Monoclinic GdPt4P6 from first principles

The starting structure is that of SrPt4P6 (C2/c), with Sr replaced by Gd.

VASP relaxed the atoms and the lattice in PBE+U, with PBE PAW potentials (P, Gd, Pt), a 520 eV cutoff, Gaussian smearing of 0.1 eV, U = 6 eV on Gd f and 5×5×2 k-points along the computed cell's own vectors. The spins are collinear and spin–orbit coupling is left out, so no moment has an orbital part. An atom's moment is the part within a sphere round it, so the atoms' moments needn't add up to the cell's. In a test, a search of spin orders like the one below ended with antiparallel spins for three in four known antiferromagnets, and with parallel ones for seven in eight ferromagnets.

Computing times, on virtual CPUs of a shared server
Method | k-points | Work | Runs | Total CPU time
PBE+U (VASP) | 5×5×2 | 1 cell of 22 atoms, relaxed | 8 | 9.8 h
A total includes any relaxation, mostly from another method's geometry, and further runs for band edges, spin states, other properties or references, whose cells and meshes can differ.

The PBE+U formation energy is against the pure elements, each relaxed by the same method, and has no fitted corrections. In a test on known compounds, such values lay typically 0.05 eV per atom from measured enthalpies, and over 0.18 in one case of ten. It doesn't show whether the crystal is stable against other compounds.

The crystal is monoclinic, C2/c (No. 15), with a = 8.201 Å, b = 8.112 Å, c = 11.511 Å, β = 90.7°. These and the sites are of the conventional cell, and the computed one has 22 atoms.

Element | Site | Position | Spin moment in PBE+U (μB)
P | 8f | 0.1100, 0.0142, 0.1948 | 0.00
P | 8f | 0.2503, 0.3641, 0.0523 | 0.00
P | 8f | 0.1358, 0.2526, 0.4494 | 0.00
Gd | 4e | 0, 0.5826, 1/4 | 6.93
Pt | 8f | 0.2188, 0.2842, 0.2505 | 0.01
Pt | 4b | 0, 1/2, 0 | 0.00
Pt | 4a | 0, 0, 0 | 0.00

Net spin moment of the 22-atom cell: PBE+U gives 14.67 μB
Formation energy: PBE+U gives −0.830 eV/atom
Volume: PBE+U gives 17.40 Å³ per atom

In PBE+U the state given has parallel spins, and no gap or one of under 0.1 eV. Its spins started with sizes of 7 μB on Gd. The crystal was first relaxed from a start with parallel spins, and one other pattern of signs was then tried at that geometry. The first state is the one given. The other had antiparallel spins that cancel, and lay 3 meV per atom of Gd above it. So small a difference leaves the true order open. The relaxation kept the symmetry of the atoms and their starting spins. Any distortions of under 0.02 Å were then averaged out.